Relaxed structures: ZrTi3O8

One point defect at a time was put into ZrTi3O8: O vacancy (site 2 of 4); O vacancy (site 3 of 4); H interstitial. The perfect cell has 48 atoms. Its lattice was held, and the atoms relaxed.

ZrTi3O8 (P2/m), relaxed in r2SCAN+rVV10:
{"group": "P2/m", "cell": {"a": 4.641, "b": 3.039, "c": 9.305, "beta": 90.2}, "sites": [["O", "2m", 0.1872, 0, 0.6644], ["O", "2m", 0.1965, 0, 0.1457], ["O", "2n", 0.2889, 0.5, 0.3945], ["O", "2n", 0.3074, 0.5, 0.9043], ["Ti", "1d", 0.5, 0, 0], ["Ti", "2n", 0.001, 0.5, 0.7597], ["Zr", "1g", 0.5, 0, 0.5]]}

A neutral O vacancy (site 2 of 4) in ZrTi3O8 (P2/m), 48-atom cell, spin-polarized, relaxed in r2SCAN:
47
Lattice="0.015 -4.6536 6.0826 0.015 -4.6536 -6.0826 9.3128 4.6498 0" pbc="T T T"
Ti 2.226 -4.633 -4.6
O 3.67 -3.278 -4.555
O 5.692 -1.354 -4.565
Ti 6.953 0.135 -4.324
O 6.137 -3.743 -3.126
O 7.953 -0.894 -3.053
O 1.378 -3.721 -3.005
Zr 4.615 -2.26 -3.04
Ti 9.32 -2.314 -3.022
O 3.117 -0.869 -3.004
Ti 2.289 -4.725 -1.572
O 0.937 -6.078 -1.545
O 3.746 -3.348 -1.534
O 8.442 -3.289 -1.533
O 0.826 -1.358 -1.45
O 5.686 -1.403 -1.51
Ti 7.123 -0.017 -1.428
O 8.396 1.48 -1.443
O 1.417 -8.37 0
O 3.163 -5.533 0
O 6.324 -3.904 0
O 1.446 -3.763 0
Ti 0.201 -2.507 0
Zr 4.72 -2.404 0
Ti 9.328 -2.361 0
O 3.156 -0.894 0
O 8.023 -0.949 0
O 6.129 0.846 0
Zr 4.672 2.311 0
Ti 7.123 -0.017 1.428
O 8.396 1.48 1.443
O 0.937 -6.078 1.545
O 3.746 -3.348 1.534
O 8.442 -3.289 1.533
O 0.826 -1.358 1.45
O 5.686 -1.403 1.51
Ti 2.289 -4.725 1.572
O 1.378 -3.721 3.005
Zr 4.615 -2.26 3.04
Ti 9.32 -2.314 3.022
O 3.117 -0.869 3.004
O 6.137 -3.743 3.126
O 7.953 -0.894 3.053
Ti 6.953 0.135 4.324
Ti 2.226 -4.633 4.6
O 3.67 -3.278 4.555
O 5.692 -1.354 4.565

A neutral O vacancy (site 2 of 4) in ZrTi3O8 (P2/m), 48-atom cell, spin-polarized, relaxed in PBEsol:
47
Lattice="0.0132 -4.6447 6.0531 0.0132 -4.6447 -6.0531 9.2978 4.6447 0" pbc="T T T"
Ti 2.229 -4.614 -4.577
O 3.674 -3.275 -4.531
O 5.682 -1.338 -4.548
O 6.123 -3.729 -3.139
Ti 0.041 -6.935 -3.043
O 1.369 -3.716 -2.989
Zr 4.611 -2.241 -3.027
O 3.097 -0.885 -2.984
O 7.929 -0.87 -3.041
Ti 6.944 -4.482 -1.749
Ti 2.29 -4.726 -1.559
O 0.911 -6.082 -1.526
O 3.742 -3.352 -1.539
O 8.422 -3.245 -1.527
O 5.681 -1.406 -1.494
O 8.383 1.475 -1.457
O 0.81 -1.36 -1.441
Ti 7.116 -0.034 -1.438
O 1.401 -8.349 0
O 3.155 -5.538 0
O 6.309 -3.885 0
O 1.442 -3.761 0
Ti 0.178 -2.523 0
Zr 4.687 -2.406 0
Ti 9.298 -2.375 0
O 3.148 -0.902 0
O 8.01 -0.92 0
O 6.148 0.841 0
Zr 4.681 2.296 0
O 0.81 -1.36 1.441
Ti 7.116 -0.034 1.438
O 0.911 -6.082 1.526
O 3.742 -3.352 1.539
O 8.422 -3.245 1.527
O 5.681 -1.406 1.494
O 8.383 1.475 1.457
Ti 2.29 -4.726 1.559
Ti 6.944 -4.482 1.749
Ti 0.041 -6.935 3.043
O 1.369 -3.716 2.989
Zr 4.611 -2.241 3.027
O 3.097 -0.885 2.984
O 7.929 -0.87 3.041
O 6.123 -3.729 3.139
O 3.674 -3.275 4.531
O 5.682 -1.338 4.548
Ti 2.229 -4.614 4.577

A neutral O vacancy (site 2 of 4) in ZrTi3O8 (P2/m), 48-atom cell, spin-polarized, relaxed in r2SCAN+rVV10:
47
Lattice="0.0147 -4.6407 6.0771 0.0147 -4.6407 -6.0771 9.2899 4.6376 0" pbc="T T T"
Ti 2.221 -4.62 -4.594
O 5.684 -1.353 -4.564
O 3.661 -3.271 -4.548
Ti 6.937 0.134 -4.322
O 6.119 -3.735 -3.127
O 1.373 -3.707 -3
Ti 9.296 -2.308 -3.019
Zr 4.607 -2.25 -3.037
O 3.107 -0.869 -2.999
O 7.934 -0.891 -3.046
Ti 2.282 -4.709 -1.568
O 0.935 -6.059 -1.544
O 3.737 -3.343 -1.536
O 8.421 -3.283 -1.53
O 5.676 -1.401 -1.506
O 0.817 -1.347 -1.448
Ti 7.106 -0.017 -1.429
O 8.369 1.481 -1.443
O 1.418 -8.341 0
O 3.156 -5.519 0
O 6.306 -3.892 0
O 1.44 -3.748 0
Ti 0.193 -2.492 0
Zr 4.706 -2.401 0
Ti 9.309 -2.353 0
O 3.148 -0.897 0
O 8.005 -0.943 0
O 6.111 0.839 0
Zr 4.658 2.3 0
O 0.817 -1.347 1.448
Ti 7.106 -0.017 1.429
O 8.369 1.481 1.443
O 0.935 -6.059 1.544
O 3.737 -3.343 1.536
O 8.421 -3.283 1.53
O 5.676 -1.401 1.506
Ti 2.282 -4.709 1.568
O 1.373 -3.707 3
Ti 9.296 -2.308 3.019
Zr 4.607 -2.25 3.037
O 3.107 -0.869 2.999
O 7.934 -0.891 3.046
O 6.119 -3.735 3.127
Ti 6.937 0.134 4.322
O 3.661 -3.271 4.548
Ti 2.221 -4.62 4.594
O 5.684 -1.353 4.564
